Relaxed structures: InAl2As2Sb

In InAl2As2Sb, one Al atom in 10 (next to 4 As) was replaced by Ga or Pb. All runs used one cell of 30 atoms, in which the atoms and the lattice relaxed.

Ga substituting for Al (next to 4 As) in InAl2As2Sb (Imm2), 1 in 10, relaxed in r2SCAN (VASP):
30
Lattice="0 8.4087 -4.2332 0 -4.2043 -8.4664 -8.9835 6.3065 2.1166" pbc="T T T"
Sb -1.352 4.204 -10.583
In -3.151 6.307 -10.583
As -4.723 2.102 -8.466
Al -6.051 4.204 -8.465
As -4.724 6.308 -8.466
Al -6.053 8.411 -8.466
In -3.149 2.104 -6.351
As -7.407 4.204 -6.354
In -3.15 6.305 -6.351
Al -8.767 10.509 -6.351
Sb -1.352 0 -6.35
Al -8.767 2.099 -6.349
Sb -1.349 4.205 -6.35
Al -8.767 6.308 -6.348
As -7.398 8.409 -6.35
As -4.717 2.101 -4.233
Ga -6.057 4.204 -4.233
As -4.717 6.308 -4.233
Al -6.053 8.407 -4.233
As -4.724 10.51 -4.233
Sb -1.351 0 -2.117
In -3.15 2.103 -2.115
As -7.407 4.205 -2.112
Sb -1.349 4.204 -2.116
Al -8.767 6.309 -2.118
In -3.149 6.305 -2.116
As -7.397 8.409 -2.116
Al -8.765 10.511 -2.117
As -7.397 12.613 -2.117
Al -6.051 4.204 -0.001

Ga substituting for Al (next to 4 As) in InAl2As2Sb (Imm2), 1 in 10, relaxed in PBEsol (VASP):
30
Lattice="0 8.4011 -4.2273 0 -4.2006 -8.4547 -8.9593 6.3008 2.1137" pbc="T T T"
Sb -1.356 4.2 -10.569
In -3.142 6.301 -10.568
As -4.703 2.1 -8.455
Al -6.033 4.201 -8.451
As -4.703 6.303 -8.454
Al -6.034 8.405 -8.455
Sb -1.356 0 -6.341
Al -8.746 2.098 -6.34
In -3.14 2.103 -6.342
As -7.386 4.2 -6.34
Sb -1.352 4.202 -6.341
Al -8.746 6.303 -6.339
In -3.14 6.3 -6.341
As -7.378 8.401 -6.341
Al -8.746 10.5 -6.343
As -4.699 2.104 -4.228
Ga -6.038 4.201 -4.227
As -4.699 6.297 -4.227
Al -6.034 8.397 -4.227
As -4.703 10.499 -4.228
Sb -1.353 0 -2.114
In -3.14 2.101 -2.113
As -7.386 4.201 -2.115
Sb -1.352 4.199 -2.113
Al -8.746 6.303 -2.115
In -3.14 6.298 -2.113
As -7.378 8.401 -2.112
Al -8.744 10.501 -2.114
As -7.378 12.601 -2.115
Al -6.033 4.2 -0.004

Pb substituting for Al (next to 4 As) in InAl2As2Sb (Imm2), 1 in 10, spin-polarized, relaxed in r2SCAN (VASP):
30
Lattice="0 8.4947 -4.2836 0 -4.2488 -8.57 -9.0451 6.3717 2.1432" pbc="T T T"
Sb -1.317 4.289 -10.686
In -3.175 6.37 -10.711
Al -6.101 4.21 -8.664
As -4.74 2.123 -8.569
As -4.765 6.306 -8.584
Al -6.091 8.411 -8.536
As -7.599 4.229 -6.693
Sb -1.317 -0.044 -6.452
In -3.131 2.065 -6.45
Al -8.858 6.385 -6.484
In -3.15 6.384 -6.491
Al -8.852 2.077 -6.441
Sb -1.394 4.227 -6.392
As -7.46 8.494 -6.426
Al -8.858 10.604 -6.368
As -4.601 1.877 -4.268
Pb -6.111 4.247 -4.284
As -4.601 6.617 -4.3
Al -6.091 8.578 -4.316
As -4.765 10.683 -4.268
Sb -1.394 4.267 -2.176
As -7.448 8.504 -2.206
Sb -1.361 0 -2.142
In -3.15 2.11 -2.077
Al -8.852 6.417 -2.128
In -3.131 6.429 -2.118
Al -8.827 10.619 -2.141
As -7.448 12.734 -2.076
As -7.599 4.265 -1.876
Al -6.101 4.284 0.096

Pb substituting for Al (next to 4 As) in InAl2As2Sb (Imm2), 1 in 10, spin-polarized, relaxed in PBEsol (VASP):
30
Lattice="0 8.4717 -4.2802 0 -4.2388 -8.5662 -9.0282 6.3552 2.143" pbc="T T T"
Sb -1.328 4.273 -10.682
In -3.172 6.352 -10.705
Al -6.086 4.201 -8.655
As -4.72 2.116 -8.564
As -4.752 6.301 -8.582
Al -6.084 8.402 -8.532
As -7.575 4.218 -6.668
Al -8.845 6.371 -6.473
In -3.146 6.366 -6.493
Sb -1.328 -0.041 -6.447
Al -8.841 2.069 -6.433
In -3.123 2.073 -6.45
Sb -1.387 4.224 -6.391
As -7.447 8.471 -6.421
Al -8.845 10.572 -6.37
As -4.588 1.9 -4.265
Pb -6.105 4.235 -4.281
As -4.588 6.57 -4.298
Al -6.084 8.54 -4.311
As -4.752 10.642 -4.261
Sb -1.387 4.247 -2.172
As -7.434 8.479 -2.199
Sb -1.361 -0.001 -2.141
In -3.146 2.105 -2.07
Al -8.841 6.401 -2.13
In -3.123 6.398 -2.113
Al -8.809 10.591 -2.138
As -7.434 12.702 -2.078
As -7.575 4.253 -1.895
Al -6.086 4.269 0.092
